Relaxed structures: Ru2NiCuAl4

In Ru2NiCuAl4, one Ni atom in 4 was replaced by Fe, Co or Pt. All runs used one cell of 32 atoms, in which the atoms and the lattice relaxed.

Ru2NiCuAl4 (Cm), relaxed in r2SCAN:
{"group": "Cm", "cell": {"a": 5.68, "b": 5.681, "c": 6.962, "beta": 114.06}, "sites": [["Al", "4b", 0.2537, 0.25, 0.0074], ["Al", "4b", 0.4962, 0.25, 0.4924], ["Cu", "2a", 0.3684, 0, 0.7367], ["Ni", "2a", 0.1328, 0.5, 0.2656], ["Ru", "2a", 0.1219, 0, 0.2437], ["Ru", "2a", 0.3772, 0.5, 0.7544]]}

Ru2NiCuAl4 (Cm), relaxed in PBEsol:
{"group": "Cm", "cell": {"a": 5.669, "b": 5.669, "c": 6.958, "beta": 114.03}, "sites": [["Al", "4b", 0.2536, 0.25, 0.0072], ["Al", "4b", 0.4962, 0.25, 0.4925], ["Cu", "2a", 0.3684, 0, 0.7368], ["Ni", "2a", 0.1328, 0.5, 0.2658], ["Ru", "2a", 0.1218, 0, 0.2435], ["Ru", "2a", 0.3772, 0.5, 0.7544]]}

Fe substituting for Ni in Ru2NiCuAl4 (Cm), 1 in 4, relaxed in r2SCAN:
32
Lattice="-2.0474 -2.0474 6.096 8.1895 -0.0007 -0.0003 -0.0007 8.1895 -0.0003" pbc="T T T"
Ru 0.001 0.001 1.485
Ru 4.093 0 1.531
Ru 0 4.093 1.531
Ru 4.094 4.094 1.509
Cu 6.141 6.141 1.531
Cu 2.049 2.049 1.618
Cu 6.139 2.052 1.577
Cu 2.052 6.139 1.577
Al 2.04 -0.002 3.08
Al 6.15 0.009 3.067
Al -0.002 2.04 3.08
Al 4.095 2.078 3.125
Al 2.078 4.095 3.125
Al 6.109 4.086 3.112
Al 0.009 6.15 3.067
Al 4.086 6.109 3.112
Ni -0.003 -0.003 4.495
Ni 4.098 -0.005 4.491
Ni -0.005 4.098 4.491
Fe 4.096 4.096 4.549
Ru 2.021 2.021 4.596
Ru 6.167 2.021 4.598
Ru 2.021 6.167 4.598
Ru 6.167 6.167 4.565
Al 4.095 2.06 6.034
Al 2.06 4.095 6.034
Al 6.129 4.093 6.023
Al 4.093 6.129 6.023
Al 2.04 -0.001 6.078
Al 6.149 0 6.064
Al -0.001 2.04 6.078
Al 0 6.149 6.064

Fe substituting for Ni in Ru2NiCuAl4 (Cm), 1 in 4, relaxed in PBEsol:
32
Lattice="-2.0417 -2.0417 6.1035 8.167 -0.0003 0 -0.0003 8.167 0" pbc="T T T"
Ru 0.001 0.001 1.486
Ru 4.082 0 1.53
Ru 0 4.082 1.53
Ru 4.083 4.083 1.508
Cu 6.124 6.124 1.538
Cu 2.044 2.044 1.622
Cu 6.123 2.046 1.583
Cu 2.046 6.123 1.583
Al 2.034 -0.002 3.085
Al 6.133 0.007 3.072
Al -0.002 2.034 3.085
Al 4.084 2.069 3.127
Al 2.069 4.084 3.127
Al 6.096 4.078 3.114
Al 0.007 6.133 3.072
Al 4.078 6.096 3.114
Ni -0.003 -0.003 4.501
Ni 4.087 -0.005 4.492
Ni -0.005 4.087 4.492
Fe 4.086 4.086 4.545
Ru 2.016 2.016 4.604
Ru 6.15 2.017 4.606
Ru 2.017 6.15 4.606
Ru 6.151 6.151 4.577
Al 4.084 2.055 6.043
Al 2.055 4.084 6.043
Al 6.112 4.083 6.032
Al 4.083 6.112 6.032
Al 2.037 -0.001 6.085
Al 6.131 0.001 6.073
Al -0.001 2.037 6.085
Al 0.001 6.131 6.073

Co substituting for Ni in Ru2NiCuAl4 (Cm), 1 in 4, relaxed in r2SCAN:
32
Lattice="-2.0208 -2.0208 6.2643 8.0824 -0.0012 -0.0007 -0.0012 8.0824 -0.0007" pbc="T T T"
Ru 0 0 1.534
Ru 4.04 4.04 1.549
Ru 4.041 -0.001 1.551
Cu 6.059 2.022 1.639
Ru -0.001 4.041 1.551
Cu 2.022 6.059 1.639
Cu 6.058 6.058 1.615
Cu 2.023 2.023 1.659
Al 2.017 -0.002 3.173
Al 6.065 -0.003 3.167
Al -0.002 2.017 3.173
Al 4.043 2.032 3.201
Al 2.032 4.043 3.201
Al 6.049 4.042 3.194
Al 4.042 6.049 3.194
Al -0.003 6.065 3.167
Ni -0.002 -0.002 4.612
Ni 4.042 -0.003 4.604
Ni -0.003 4.042 4.604
Co 4.042 4.042 4.609
Ru 2.005 2.005 4.734
Ru 6.077 2.004 4.731
Ru 2.004 6.077 4.731
Ru 6.076 6.076 4.727
Al 2.02 -0.001 6.231
Al 6.062 -0.001 6.226
Al -0.001 2.02 6.231
Al 4.041 2.042 6.199
Al 2.042 4.041 6.199
Al 6.038 4.039 6.194
Al 4.039 6.038 6.194
Al -0.001 6.062 6.226

Co substituting for Ni in Ru2NiCuAl4 (Cm), 1 in 4, relaxed in PBEsol:
32
Lattice="-2.0168 -2.0168 6.2631 8.0662 -0.001 -0.0006 -0.001 8.0662 -0.0006" pbc="T T T"
Ru -0.001 -0.001 1.533
Ru 4.033 4.033 1.546
Ru 4.033 -0.002 1.551
Cu 6.047 2.018 1.638
Ru -0.002 4.033 1.551
Cu 2.018 6.047 1.638
Cu 6.046 6.046 1.618
Cu 2.019 2.019 1.658
Al 2.013 -0.003 3.171
Al 6.053 -0.003 3.166
Al -0.003 2.013 3.171
Al 4.035 2.028 3.199
Al 2.028 4.035 3.199
Al 6.036 4.033 3.193
Al 4.033 6.036 3.193
Al -0.003 6.053 3.166
Ni -0.002 -0.002 4.613
Ni 4.034 -0.002 4.602
Ni -0.002 4.034 4.602
Co 4.034 4.034 4.607
Ru 2 2 4.732
Ru 6.065 2 4.731
Ru 2 6.065 4.731
Ru 6.065 6.065 4.727
Al 2.017 -0.001 6.232
Al 6.048 0 6.227
Al -0.001 2.017 6.232
Al 4.033 2.037 6.198
Al 2.037 4.033 6.198
Al 6.027 4.031 6.194
Al 0 6.048 6.227
Al 4.031 6.027 6.194

Pt substituting for Ni in Ru2NiCuAl4 (Cm), 1 in 4, relaxed in r2SCAN:
32
Lattice="-2.0211 -2.0211 6.3515 8.0833 0.0001 -0.0004 0.0001 8.0833 -0.0004" pbc="T T T"
Ru 4.037 0.005 1.548
Ru 0.005 4.037 1.548
Ru 0.005 0.005 1.56
Ru 4.036 4.036 1.566
Cu 6.066 6.066 1.649
Cu 2.018 2.018 1.672
Cu 6.066 2.018 1.694
Cu 2.018 6.066 1.694
Al 2.013 0.001 3.226
Al 6.07 -0.008 3.218
Al 0.001 2.013 3.226
Al 4.041 1.972 3.201
Al 1.972 4.041 3.201
Al 6.11 4.051 3.193
Al -0.008 6.07 3.218
Al 4.051 6.11 3.193
Ni -0.001 -0.001 4.671
Ni 4.042 -0.001 4.665
Ni -0.001 4.042 4.665
Pt 4.042 4.042 4.683
Ru 2.005 2.005 4.803
Ru 6.078 2.004 4.798
Ru 2.004 6.078 4.798
Ru 6.079 6.079 4.807
Al 4.042 -1.979 6.324
Al 2.015 0.002 6.306
Al 6.067 -0.001 6.304
Al 0.002 2.015 6.306
Al 4.039 1.979 6.326
Al -1.979 4.042 6.324
Al 1.979 4.039 6.326
Al -0.001 6.067 6.304

Pt substituting for Ni in Ru2NiCuAl4 (Cm), 1 in 4, relaxed in PBEsol:
32
Lattice="-2.0182 -2.0182 6.3413 8.0712 0.0004 -0.0004 0.0004 8.0712 -0.0004" pbc="T T T"
Ru 4.03 0.005 1.544
Ru 0.005 4.03 1.544
Ru 0.005 0.005 1.559
Ru 4.03 4.03 1.567
Cu 6.057 6.057 1.641
Cu 2.015 2.015 1.668
Cu 6.057 2.015 1.692
Cu 2.015 6.057 1.692
Al 2.011 0.001 3.22
Al 6.061 -0.008 3.212
Al 0.001 2.011 3.22
Al 4.035 1.967 3.194
Al 1.967 4.035 3.194
Al 6.103 4.045 3.186
Al -0.008 6.061 3.212
Al 4.045 6.103 3.186
Ni -0.001 -0.001 4.663
Ni 4.036 -0.001 4.658
Ni -0.001 4.036 4.658
Pt 4.036 4.036 4.675
Ru 2.004 2.004 4.796
Ru 6.068 2.003 4.79
Ru 2.003 6.068 4.79
Ru 6.068 6.068 4.799
Al 4.036 -1.975 6.316
Al 2.013 0.002 6.296
Al 6.057 -0.001 6.295
Al 0.002 2.013 6.296
Al 4.033 1.975 6.319
Al -1.975 4.036 6.316
Al 1.975 4.033 6.319
Al -0.001 6.057 6.295
